Relaxed structures: Ge2SSe

Biaxial strain was applied to Ge2SSe in the (010) plane. Positive strain is tensile. Indices refer to the conventional cell of the ordered crystal (Pmn21). The atoms and the rest of the lattice relaxed, so that the only stress is the imposed one.

Ge2SSe (Pmn21), relaxed in rev-vdW-DF2 (VASP):
{"group": "Pmn2_1", "cell": {"a": 3.786, "b": 10.766, "c": 4.353}, "sites": [["Ge", "2a", 0, 0.1312, 0.3893], ["Ge", "2a", 0, 0.6233, 0.1264], ["S", "2a", 0, 0.4023, 0.994], ["Se", "2a", 0, 0.8934, 0.4903]]}

Ge2SSe (Pmn21), +0.8% biaxial strain in the (010) plane, relaxed in rev-vdW-DF2 (VASP):
{"group": "Pmn2_1", "cell": {"a": 3.816, "b": 10.729, "c": 4.388}, "sites": [["Ge", "2a", 0, 0.1317, 0.3873], ["Ge", "2a", 0, 0.6234, 0.1282], ["S", "2a", 0, 0.4023, 0.9915], ["Se", "2a", 0, 0.8935, 0.493]]}

Ge2SSe (Pmn21), +1.6% biaxial strain in the (010) plane, relaxed in rev-vdW-DF2 (VASP):
{"group": "Pmn2_1", "cell": {"a": 3.847, "b": 10.691, "c": 4.423}, "sites": [["Ge", "2a", 0, 0.1321, 0.386], ["Ge", "2a", 0, 0.6235, 0.1293], ["S", "2a", 0, 0.4024, 0.9882], ["Se", "2a", 0, 0.8937, 0.4965]]}

Ge2SSe (Pmn21), +2.4% biaxial strain in the (010) plane, relaxed in rev-vdW-DF2 (VASP):
{"group": "Pmn2_1", "cell": {"a": 3.877, "b": 10.651, "c": 4.458}, "sites": [["Ge", "2a", 0, 0.1325, 0.3847], ["Ge", "2a", 0, 0.6236, 0.1304], ["S", "2a", 0, 0.4026, 0.9851], ["Se", "2a", 0, 0.8939, 0.4999]]}

Ge2SSe (Pmn21), +2.4% biaxial strain in the (010) plane, other dimensions held, relaxed in rev-vdW-DF2 (VASP):
{"group": "Pmn2_1", "cell": {"a": 3.877, "b": 10.765, "c": 4.458}, "sites": [["Ge", "2a", 0, 0.1302, 0.3849], ["Ge", "2a", 0, 0.6221, 0.1304], ["S", "2a", 0, 0.4032, 0.986], ["Se", "2a", 0, 0.894, 0.4986]]}
